Computed properties of Cd3Zn3P4 (P-42m)

The starting structure is that of Zn3P2 (Pn-3m), with half of the Zn replaced by Cd in one ordered arrangement.

The geometry is from PBE (VASP, 500 eV cutoff) under symmetry constraints. Values from the machine-learned potential PET-OMat-S follow a separate relaxation.

Computing times, on virtual CPUs of a shared server
Method | k-points | One run
PBE (VASP) | 5×5×5 | 2.1 min on 1 CPU
r2SCAN (VASP) | 5×5×5 | 7.7 min on 2 CPUs
PET-OMat-S | n/a | under 1 s on 1 CPU
One run is the wall time to compute the 10-atom cell from scratch, at fixed geometry with those k-points, plus any analysis of its bands, orbitals and charges, which differs between methods.

A machine-learned potential finds that this structure, once disturbed, distorts and gains at least 152 meV per atom. The density of states is a broadened average over interpolated bands, and can be 20% or more from the value at the Fermi level itself. The orbitals' densities at the program's own Fermi level add up to more than the PBE density of states. Two such values in three are over 10% too low, and some by half. The formation energy's elemental references include orthorhombic P.

The crystal is tetragonal (P-42m). Its primitive cell in fractional coordinates:
a, b, c = 5.999, 5.999, 5.988 Å; α, β, γ = 90°, 90°, 90°
P 0.2468 0.7532 0.2811
P 0.7532 0.7532 0.7189
P 0.2468 0.2468 0.7189
P 0.7532 0.2468 0.2811
Zn 0.5 0 0.5
Zn 0 0.5 0.5
Zn 0 0 0.5
Cd 0 0.5 0
Cd 0.5 0 0
Cd 0.5 0.5 0

At 0 K, PET-OMat-S finds it unstable, with imaginary vibration at the zone centre (down to 53i cm⁻¹). In PBE it is unstable against its elements.

Method | Formation energy (eV/atom) | Volume per atom (Å³) | Density of states at E_F (states/eV per atom)
PBE | 0.073 | 21.55 | 0.11
PET-OMat-S | 0.066 | 21.61 | n/a

It has no band gap in PBE.